Relaxed structures: Pb2ZrTiO6

The amount of N in Pb2ZrTiO6 was varied, by putting it in place of one O atom (next to 1 Ti and 1 Zr) in cells of 20 and 10 atoms. In each cell the atoms and the lattice relaxed.

N substituting for O (next to 1 Ti and 1 Zr) in Pb2ZrTiO6 (P4mm), 8.33% N, relaxed in PBEsol (VASP):
20
Lattice="-3.9333 3.9333 0 -3.9333 -3.9333 0 3.9333 0 8.7534" pbc="T T T"
Pb -3.933 0 0.41
Pb 0 0 0.41
O -3.934 -1.967 1.995
O -5.9 -0.001 1.995
O -1.967 0.001 1.995
O -3.933 1.967 1.995
Zr -1.967 -1.967 2.536
Zr -1.967 1.967 2.544
O -1.967 1.967 4.518
N -1.967 -1.967 4.613
Pb -3.933 0 5.079
Pb 0 0 5.079
O 0.011 -1.967 6.624
O -1.967 0.011 6.624
O 1.967 -0.011 6.624
O -0.011 1.967 6.624
Ti -1.967 -1.967 6.894
Ti -1.967 1.967 6.929
O -1.967 -1.967 8.681
O -1.967 1.967 8.694

N substituting for O (next to 1 Ti and 1 Zr) in Pb2ZrTiO6 (P4mm), 16.7% N, relaxed in PBEsol (VASP):
10
Lattice="3.8941 0 0 0 3.8941 0 0 0 8.9467" pbc="T T T"
Pb 0 0 0.415
O 1.947 0 2.025
O 0 1.947 2.025
Zr 1.947 1.947 2.601
N 1.947 1.947 4.693
Pb 0 0 5.197
O 1.947 0 6.777
O 0 1.947 6.777
Ti 1.947 1.947 7.071
O 1.947 1.947 8.856
